Relaxed structures: Sc2HfNiCu2Al3

Films of Sc2HfNiCu2Al3 with (010) faces were cut to different thicknesses. Each has the bulk's composition, and bare surfaces. Indices refer to the conventional cell of the ordered crystal (Amm2). On the hexagonal axes of the simpler crystal in which Sc and Hf aren't told apart, (010) is of the type {10-10}. The in-plane lattice was held at the bulk's, and all atoms relaxed.

Sc2HfNiCu2Al3 (Amm2), relaxed in PBEsol:
{"group": "Amm2", "cell": {"a": 3.464, "b": 11.962, "c": 6.875}, "sites": [["Al", "2b", 0.5, 0, 0.956], ["Al", "4e", 0.5, 0.1246, 0.3304], ["Cu", "4e", 0.5, 0.1657, 0.7046], ["Hf", "2a", 0, 0, 0.6105], ["Ni", "2a", 0, 0, 0.2084], ["Sc", "4d", 0, 0.2029, 0.0021]]}

Sc2HfNiCu2Al3 (Amm2), relaxed in r2SCAN+rVV10:
{"group": "Amm2", "cell": {"a": 3.489, "b": 11.965, "c": 6.88}, "sites": [["Al", "2b", 0.5, 0, 0.9573], ["Al", "4e", 0.5, 0.1235, 0.3298], ["Cu", "4e", 0.5, 0.1655, 0.7044], ["Hf", "2a", 0, 0, 0.6119], ["Ni", "2a", 0, 0, 0.2084], ["Sc", "4d", 0, 0.2035, 0.0014]]}

The (010) surface of Sc2HfNiCu2Al3 (Amm2), 6.0 Å film, relaxed in r2SCAN:
9
Lattice="6.9041 0 0 0 3.4889 0 0 0 17.8513" pbc="T T F"
Sc 3.386 0 6.596
Cu 5.526 1.744 7.051
Al 1.157 1.744 7.423
Ni 2.043 0 8.926
Hf 6.201 0 8.926
Al 3.73 1.744 8.926
Al 1.157 1.744 10.428
Cu 5.526 1.744 10.8
Sc 3.386 0 11.255

The (010) surface of Sc2HfNiCu2Al3 (Amm2), 6.0 Å film, relaxed in PBEsol:
9
Lattice="6.8753 0 0 0 3.4631 0 0 0 17.8513" pbc="T T F"
Sc 3.382 0 6.611
Cu 5.499 1.732 7.053
Al 1.145 1.732 7.412
Ni 2.029 0 8.926
Hf 6.173 0 8.926
Al 3.722 1.732 8.926
Al 1.145 1.732 10.44
Cu 5.499 1.732 10.798
Sc 3.382 0 11.24

The (010) surface of Sc2HfNiCu2Al3 (Amm2), 6.0 Å film, relaxed in r2SCAN+rVV10:
9
Lattice="6.8839 0 0 0 3.4837 0 0 0 17.8513" pbc="T T F"
Sc 3.38 0 6.583
Cu 5.509 1.742 7.052
Al 1.154 1.742 7.417
Ni 2.036 0 8.926
Hf 6.179 0 8.926
Al 3.716 1.742 8.926
Al 1.154 1.742 10.435
Cu 5.509 1.742 10.799
Sc 3.38 0 11.268

The (010) surface of Sc2HfNiCu2Al3 (Amm2), 12.0 Å film, relaxed in r2SCAN:
18
Lattice="6.9041 0 0 0 3.4889 0 0 0 23.8321" pbc="T T F"
Sc 3.374 0 6.571
Cu 5.506 1.744 7.02
Al 1.147 1.744 7.414
Ni 2.037 0 8.934
Hf 6.162 0 8.891
Al 3.744 1.744 8.932
Al 1.186 1.744 10.4
Cu 5.502 1.744 10.891
Sc 3.452 0 11.377
Sc 0 0 12.455
Cu 2.05 1.744 12.941
Al 4.639 1.744 13.432
Hf 2.71 0 14.941
Ni 5.489 0 14.898
Al 0.292 1.744 14.9
Al 4.6 1.744 16.418
Cu 2.054 1.744 16.812
Sc 6.826 0 17.261

The (010) surface of Sc2HfNiCu2Al3 (Amm2), 12.0 Å film, relaxed in PBEsol:
18
Lattice="6.8753 0 0 0 3.4631 0 0 0 23.8321" pbc="T T F"
Sc 3.375 0 6.6
Cu 5.482 1.732 7.036
Al 1.139 1.732 7.414
Ni 2.023 0 8.944
Hf 6.141 0 8.905
Al 3.737 1.732 8.948
Al 1.175 1.732 10.421
Cu 5.476 1.732 10.899
Sc 3.43 0 11.371
Sc 6.868 0 12.461
Cu 2.039 1.732 12.933
Al 4.612 1.732 13.411
Hf 2.703 0 14.927
Ni 5.461 0 14.888
Al 0.3 1.732 14.884
Al 4.576 1.732 16.418
Cu 2.044 1.732 16.796
Sc 6.812 0 17.233

The (010) surface of Sc2HfNiCu2Al3 (Amm2), 12.0 Å film, relaxed in r2SCAN+rVV10:
18
Lattice="6.8839 0 0 0 3.4837 0 0 0 23.8321" pbc="T T F"
Sc 3.37 0 6.575
Cu 5.491 1.742 7.031
Al 1.143 1.742 7.419
Ni 2.03 0 8.94
Hf 6.142 0 8.901
Al 3.733 1.742 8.937
Al 1.182 1.742 10.406
Cu 5.486 1.742 10.894
Sc 3.441 0 11.378
Sc 6.883 0 12.454
Cu 2.044 1.742 12.938
Al 4.624 1.742 13.426
Hf 2.7 0 14.931
Ni 5.472 0 14.892
Al 0.291 1.742 14.895
Al 4.585 1.742 16.413
Cu 2.049 1.742 16.802
Sc 6.812 0 17.257

The (010) surface of Sc2HfNiCu2Al3 (Amm2), 17.9 Å film, relaxed in r2SCAN:
27
Lattice="6.9041 0 0 0 3.4889 0 0 0 29.8129" pbc="T T F"
Sc 3.375 0 6.55
Cu 5.503 1.744 6.998
Al 1.144 1.744 7.395
Ni 2.035 0 8.91
Hf 6.159 0 8.869
Al 3.741 1.744 8.914
Al 1.181 1.744 10.381
Cu 5.497 1.744 10.882
Sc 3.445 0 11.343
Sc 6.902 0 12.446
Cu 2.046 1.744 12.922
Al 4.637 1.744 13.421
Hf 2.685 0 14.906
Ni 5.47 0 14.906
Al 0.301 1.744 14.906
Al 4.637 1.744 16.392
Cu 2.046 1.744 16.891
Sc 6.902 0 17.367
Sc 3.445 0 18.47
Cu 5.497 1.744 18.931
Al 1.181 1.744 19.432
Ni 2.035 0 20.903
Hf 6.159 0 20.944
Al 3.741 1.744 20.899
Al 1.144 1.744 22.418
Cu 5.503 1.744 22.815
Sc 3.375 0 23.263

The (010) surface of Sc2HfNiCu2Al3 (Amm2), 17.9 Å film, relaxed in PBEsol:
27
Lattice="6.8753 0 0 0 3.4631 0 0 0 29.8129" pbc="T T F"
Sc 3.374 0 6.59
Cu 5.479 1.732 7.027
Al 1.135 1.732 7.406
Ni 2.021 0 8.934
Hf 6.137 0 8.895
Al 3.734 1.732 8.942
Al 1.169 1.732 10.414
Cu 5.472 1.732 10.901
Sc 3.425 0 11.35
Sc 6.869 0 12.463
Cu 2.036 1.732 12.927
Al 4.613 1.732 13.412
Hf 2.683 0 14.906
Ni 5.447 0 14.906
Al 0.309 1.732 14.906
Al 4.613 1.732 16.401
Cu 2.036 1.732 16.886
Sc 6.869 0 17.35
Sc 3.425 0 18.462
Cu 5.472 1.732 18.912
Al 1.169 1.732 19.399
Ni 2.021 0 20.879
Hf 6.137 0 20.918
Al 3.734 1.732 20.871
Al 1.135 1.732 22.407
Cu 5.479 1.732 22.786
Sc 3.374 0 23.223

The (010) surface of Sc2HfNiCu2Al3 (Amm2), 17.9 Å film, relaxed in r2SCAN+rVV10:
27
Lattice="6.8839 0 0 0 3.4837 0 0 0 29.8129" pbc="T T F"
Sc 3.37 0 6.563
Cu 5.488 1.742 7.018
Al 1.139 1.742 7.409
Ni 2.028 0 8.926
Hf 6.139 0 8.887
Al 3.73 1.742 8.928
Al 1.177 1.742 10.396
Cu 5.481 1.742 10.893
Sc 3.435 0 11.353
Sc 6.882 0 12.453
Cu 2.04 1.742 12.927
Al 4.622 1.742 13.423
Hf 2.676 0 14.906
Ni 5.454 0 14.906
Al 0.301 1.742 14.906
Al 4.622 1.742 16.39
Cu 2.04 1.742 16.886
Sc 6.882 0 17.36
Sc 3.435 0 18.46
Cu 5.481 1.742 18.92
Al 1.177 1.742 19.417
Ni 2.028 0 20.887
Hf 6.139 0 20.926
Al 3.73 1.742 20.885
Al 1.139 1.742 22.404
Cu 5.488 1.742 22.795
Sc 3.37 0 23.25
